Relaxed structures: H2CoO2

In H2CoO2, one Co atom in 6 was replaced by Ag or Au. All runs used one cell of 30 atoms, in which the atoms and the lattice relaxed.

H2CoO2 (C2/m), spin-polarized, relaxed in r2SCAN+rVV10:
{"group": "C2/m", "cell": {"a": 5.524, "b": 3.124, "c": 4.516, "beta": 91.1}, "sites": [["Co", "2a", 0, 0, 0], ["H", "4i", 0.163, 0.5, 0.4436], ["O", "4i", 0.166, 0.5, 0.2299]]}

Ag substituting for Co in H2CoO2 (C2/m), 1 in 6, spin-polarized, relaxed in r2SCAN+rVV10:
{"group": "C2/m", "cell": {"a": 10.58, "b": 9.632, "c": 5.597, "beta": 121.71}, "sites": [["Ag", "2a", 0, 0, 0], ["Co", "2d", 0, 0.5, 0.5], ["Co", "4g", 0, 0.3404, 0], ["Co", "4h", 0, 0.1689, 0.5], ["H", "4i", 0.2176, 0.5, 0.356], ["H", "4i", 0.2225, 0, 0.8921], ["H", "8j", 0.2159, 0.1761, 0.3998], ["H", "8j", 0.2236, 0.3331, 0.8804], ["O", "4i", 0.111, 0.5, 0.2795], ["O", "4i", 0.1256, 0, 0.7227], ["O", "8j", 0.1102, 0.1939, 0.2985], ["O", "8j", 0.1165, 0.3376, 0.7821]]}

Ag substituting for Co in H2CoO2 (C2/m), 1 in 6, spin-polarized, relaxed in rVV10:
{"group": "C2/m", "cell": {"a": 10.73, "b": 9.801, "c": 5.715, "beta": 121.88}, "sites": [["Ag", "2a", 0, 0, 0], ["Co", "2d", 0, 0.5, 0.5], ["Co", "4g", 0, 0.3414, 0], ["Co", "4h", 0, 0.1691, 0.5], ["H", "4i", 0.217, 0.5, 0.3559], ["H", "4i", 0.2218, 0, 0.8895], ["H", "8j", 0.2137, 0.1781, 0.3961], ["H", "8j", 0.2224, 0.3355, 0.8782], ["O", "4i", 0.1103, 0.5, 0.2784], ["O", "4i", 0.1251, 0, 0.72], ["O", "8j", 0.1078, 0.1942, 0.2956], ["O", "8j", 0.1154, 0.3397, 0.7802]]}
